Tetragonal WPdGe from first principles

WPdGe was modelled from VPdGe (P4/nmm; itself made from PdNiGe by substitution) by replacing V by Mo, then replacing Mo by W.

Structure relaxed by r2SCAN in the program VASP. Relaxed separately: PBEsol (VASP) and the machine-learned potential PET-OMAD-S.

Computing times, on virtual CPUs of a shared Intel Xeon server
Method | k-points | One run
r2SCAN (VASP) | 11×11×6 | not given
r2SCAN (GPAW) | 11×11×6 | 2.4 min on 8 CPUs
PBEsol (VASP) | 11×11×6 | not given
TPSS (VASP) | 11×11×6 | not given
PET-OMAD-S | n/a | under 1 s on 1 CPU
One run is the wall time to compute the 6-atom cell from scratch, at fixed geometry with those k-points, plus any analysis of its bands, orbitals and charges, which differs between methods.

A machine-learned potential finds that this structure, once disturbed, distorts and gains at least 45 meV per atom. The density of states is a broadened average over interpolated bands, and can be 20% or more from the value at the Fermi level itself.

Property | r2SCAN | PBEsol | PET-OMAD-S
Formation energy (eV/atom) | 0.062 | −0.006 | −0.039
Volume per atom (Å³) | 16.08 | 15.81 | 15.71
Density of states at E_F (states/eV per atom) | 0.59 | 0.60 | n/a

It has no band gap in r2SCAN, and the states at the Fermi level are mainly W d and Pd d.

At 0 K, PET-OMAD-S finds it unstable against strain. In r2SCAN it is unstable against its elements.

The crystal is tetragonal (P4/nmm). Its primitive cell in POSCAR format:
WPdGe
1.0
3.8073 0 0
0 3.8073 0
0 0 6.6542
W Ge Pd
2 2 2
Direct
0.5 0.5 0
0 0 0
0.5 0 0.3031
0 0.5 0.6969
0.5 0 0.6864
0 0.5 0.3136